Relaxed structures: KBaSb

In KBaSb, one Ba atom in 12 was replaced by Ca or Rb. All runs used one cell of 36 atoms, in which the atoms and the lattice relaxed.

Ca substituting for Ba in KBaSb (P63/mmc), 1 in 12, relaxed in r2SCAN (VASP):
{"group": "P-62m", "cell": {"a": 10.389, "c": 14.845}, "sites": [["Ba", "1a", 0, 0, 0], ["Ba", "2c", "1/3", "2/3", 0], ["Ba", "2d", "1/3", "2/3", 0.5], ["Ba", "6i", 0, 0.6672, 0.2516], ["Ca", "1b", 0, 0, 0.5], ["K", "6i", 0, 0.3259, 0.3759], ["K", "6i", 0, 0.3339, 0.1257], ["Sb", "2e", 0, 0, 0.2537], ["Sb", "3f", 0, 0.6668, 0], ["Sb", "3g", 0, 0.6821, 0.5], ["Sb", "4h", "1/3", "2/3", 0.2514]]}

Ca substituting for Ba in KBaSb (P63/mmc), 1 in 12, relaxed in PBEsol (VASP):
{"group": "P-62m", "cell": {"a": 10.26, "c": 14.564}, "sites": [["Ba", "1a", 0, 0, 0], ["Ba", "2c", "1/3", "2/3", 0], ["Ba", "2d", "1/3", "2/3", 0.5], ["Ba", "6i", 0, 0.6673, 0.2515], ["Ca", "1b", 0, 0, 0.5], ["K", "6i", 0, 0.3272, 0.3759], ["K", "6i", 0, 0.334, 0.1256], ["Sb", "2e", 0, 0, 0.2541], ["Sb", "3f", 0, 0.6669, 0], ["Sb", "3g", 0, 0.6807, 0.5], ["Sb", "4h", "1/3", "2/3", 0.2511]]}

Rb substituting for Ba in KBaSb (P63/mmc), 1 in 12, relaxed in r2SCAN (VASP):
{"group": "P-62m", "cell": {"a": 10.475, "c": 14.892}, "sites": [["Ba", "1a", 0, 0, 0], ["Ba", "2c", "1/3", "2/3", 0], ["Ba", "2d", "1/3", "2/3", 0.5], ["Ba", "6i", 0, 0.6647, 0.2516], ["K", "6i", 0, 0.3218, 0.3785], ["K", "6i", 0, 0.3322, 0.1256], ["Rb", "1b", 0, 0, 0.5], ["Sb", "2e", 0, 0, 0.2427], ["Sb", "3f", 0, 0.665, 0], ["Sb", "3g", 0, 0.6549, 0.5], ["Sb", "4h", "1/3", "2/3", 0.2483]]}

Rb substituting for Ba in KBaSb (P63/mmc), 1 in 12, relaxed in PBEsol (VASP):
{"group": "P-62m", "cell": {"a": 10.341, "c": 14.615}, "sites": [["Ba", "1a", 0, 0, 0], ["Ba", "2c", "1/3", "2/3", 0], ["Ba", "2d", "1/3", "2/3", 0.5], ["Ba", "6i", 0, 0.665, 0.2512], ["K", "6i", 0, 0.3232, 0.3781], ["K", "6i", 0, 0.3324, 0.1255], ["Rb", "1b", 0, 0, 0.5], ["Sb", "2e", 0, 0, 0.2422], ["Sb", "3f", 0, 0.665, 0], ["Sb", "3g", 0, 0.6546, 0.5], ["Sb", "4h", "1/3", "2/3", 0.2483]]}
